Relaxed structures: Bi4SSe3Te2

Sheets with different numbers of (100) layers were taken from layered Bi4SSe3Te2, stacked as in the bulk. Indices refer to the conventional cell of the ordered crystal (C2/m). Each sheet stands free in vacuum, and its atoms and in-plane lattice relaxed.

A sheet of Bi4SSe3Te2 (C2/m), 1 layer, relaxed in PBE+D3(BJ) (GPAW):
10
Lattice="4.1686 0 0 0 7.2187 0 0 0 20.1605" pbc="T T F"
Te 2.084 6 6.454
Se 0 2.415 6.644
Bi 2.084 1.253 8.222
Bi 0 4.756 8.263
Se 0 0 10.08
S 2.084 3.609 10.08
Bi 0 2.463 11.898
Bi 2.084 5.966 11.938
Se 0 4.804 13.517
Te 2.084 1.219 13.706

A sheet of Bi4SSe3Te2 (C2/m), 2 layers, relaxed in PBE+D3(BJ) (GPAW):
20
Lattice="4.1781 0 0 0 7.2353 0 0 0 29.8551" pbc="T T F"
Te 2.089 6.014 6.435
Se 0 2.405 6.639
Bi 2.089 1.245 8.212
Bi 0 4.765 8.237
S 2.089 3.624 10.041
Se 0 7.213 10.075
Bi 0 2.475 11.834
Bi 2.089 5.966 11.932
Se 0 4.784 13.508
Te 2.089 1.245 13.648
Te 0 7.104 16.207
Se 2.089 3.565 16.348
Bi 0 2.383 17.923
Bi 2.089 5.873 18.021
Se 2.089 1.135 19.781
S 0 4.725 19.814
Bi 2.089 3.584 21.618
Bi 0 7.103 21.643
Se 2.089 5.943 23.216
Te 0 2.334 23.42
